RbKH2S2O6 (P-1)

RbKH2S2O6 was built from KHSeO3 (P-1) by replacing Se by S, then making a 2 + 2 superlattice of K and Rb (001) planes.

How was it computed?
VASP relaxed the cell in HSE06, with PBE PAW potentials (H, O, S, K_sv, Rb_sv), a 520 eV cutoff, Gaussian smearing of 0.02 eV, 25% exact exchange screened at 0.2 1/Å, and energies, forces and stresses corrected to twice the k-points along each axis by r2SCAN's change. A copy was also relaxed with r2SCAN (VASP).

Computing times, on virtual CPUs of a shared Intel Xeon server
Method | k-points | One run
HSE06 (VASP) | 4×3×2 | 24 min on 16 CPUs
r2SCAN (VASP) | 5×4×2 | 4 min on 4 CPUs
revTPSS (VASP) | 5×4×2 | 5.5 min on 4 CPUs
TASK (VASP) | 5×4×2 | 18 min on 4 CPUs
B3LYP (VASP) | 3×2×1 | 1.7 min on 8 CPUs
HSE06+BSE (VASP) | 4×3×2 | 31 min on 16 CPUs
One run is the wall time to compute the 24-atom cell from scratch, at fixed geometry with those k-points, plus any analysis of its bands, orbitals and charges, which differs between methods. Semilocal runs correct the energies, forces and stresses of HSE06 (VASP) for a coarse k-mesh, and a single run's time leaves them out. The time of a method with +BSE in its name includes its semilocal bands and screening, but not the run whose gap it borrows.

The formation energy's elemental references include the S8 molecule. The HSE06 k-mesh is coarse, which can put its gap about 0.05 eV off.

Where are the atoms?
data_RbKH2S2O6
_symmetry_space_group_name_H-M 'P-1'
_symmetry_Int_Tables_number 2
_cell_length_a 5.008
_cell_length_b 5.861
_cell_length_c 12.485
_cell_angle_alpha 98.75
_cell_angle_beta 95.82
_cell_angle_gamma 90.41
loop_
_atom_site_label
_atom_site_fract_x
_atom_site_fract_y
_atom_site_fract_z
H1 0.2716 0.9218 0.0118
H2 0.2316 0.5842 0.492
O1 0.5786 0.007 0.8488
O2 0.087 0.5304 0.3594
O3 0.7876 0.1446 0.0651
O4 0.7015 0.3685 0.4294
O5 0.2231 0.2587 0.9035
O6 0.2736 0.2196 0.5896
Rb1 0.2655 0.475 0.1301
K1 0.2474 0.045 0.3727
S1 0.2799 0.0249 0.8491
S2 0.2133 0.4504 0.6472

What does the calculation predict?
Band gap (eV): HSE06 gives 6.42, r2SCAN gives 5.31
Formation energy (eV/atom): HSE06 gives −1.489, r2SCAN gives −1.541
Volume per atom (Å³): HSE06 gives 15.01, r2SCAN gives 14.20

In HSE06 the gap is indirect. Excitons were added by the Bethe-Salpeter equation (HSE06+BSE, in VASP), on PBEsol bands moved rigidly to the gap of HSE06. A supercell's folded zone can make an indirect gap and its exciton count as direct. In tests, such excitons' binding energies lay up to 35% above those of published calculations. The ions are held still. In a polar crystal their screening weakens the real binding, at times severalfold if it is well under 1 eV. The equation's k-mesh and limited bands can put its refractive index 5% off, or 10% near the absorption edge. HSE06's gap is often 1 to 3 eV too narrow in a wide-gap crystal, and about 1 eV in a thin film, which puts the excitons too low by as much, and an index up to 15% too high. In HSE06+BSE, the lowest direct exciton's binding energy is 2.24 eV, the lowest bright exciton's energy is 4.43 eV and the mean refractive index at 589 nm is 1.68. The binding energy counts from the smallest direct gap, and that exciton is dark or weak.

What is known of its stability?
At 0 K, the machine-learned potential MACE-MPA-0+D3(BJ) finds no imaginary vibration in a supercell of 48 atoms.